Crystal record: EuAu4Pb6 (I-42m)

The starting structure is that of SmRu4Sn6 (I-42m), with Sm replaced by Eu, Ru replaced by Au, and Sn replaced by Pb.

VASP relaxed the atoms and the lattice in PBE+U, with PBE PAW potentials (Eu, Au, Pb_d), a 520 eV cutoff, Gaussian smearing of 0.1 eV, U = 6 eV on Eu f and 5×5×5 k-points along the computed cell's own vectors. The spins are collinear and spin–orbit coupling is left out, so no moment has an orbital part. An atom's moment is the part within a sphere round it, so the atoms' moments needn't add up to the cell's. In a test, a search of spin orders like the one below ended with antiparallel spins for three in four known antiferromagnets, and with parallel ones for seven in eight ferromagnets.

Computing times, on virtual CPUs of a shared server
Method | k-points | Work | Runs | Total CPU time
PBE+U (VASP) | 5×5×5 | 1 cell of 11 atoms, relaxed | 9 | 64 h
A total includes any relaxation, mostly from another method's geometry, and further runs for band edges, spin states, other properties or references, whose cells and meshes can differ.

The PBE+U formation energy is against the pure elements, each relaxed by the same method, and has no fitted corrections. In a test on known compounds, such values lay typically 0.05 eV per atom from measured enthalpies, and over 0.18 in one case of ten. It doesn't show whether the crystal is stable against other compounds.

The crystal is tetragonal, I-42m (No. 121), with a = 7.908 Å, c = 10.479 Å. These and the sites are of the conventional cell, and the computed one has 11 atoms.

Element | Site | Position | Spin moment in PBE+U (μB)
Eu | 2a | 0, 0, 0 | 6.75
Au | 8i | 0.2253, 0.2253, 0.4024 | 0.00
Pb | 4c | 0, 1/2, 0 | 0.00
Pb | 8i | 0.3541, 0.3541, 0.1706 | 0.00

Net spin moment of the 11-atom cell: PBE+U gives 7.15 μB
Formation energy: PBE+U gives −0.157 eV/atom
Volume: PBE+U gives 29.79 Å³ per atom

In PBE+U the state given has parallel spins, and no gap or one of under 0.1 eV. Its spins started with sizes of 7 μB on Eu. The crystal was first relaxed from a start with parallel spins, and two other patterns of signs were then tried at that geometry. The first state is the one given. The nearest other had antiparallel spins that cancel, and lay within 1 meV per atom of Eu of it, above or below. So small a difference leaves the true order open. The relaxation kept the symmetry of the atoms and their starting spins. Any distortions of under 0.02 Å were then averaged out.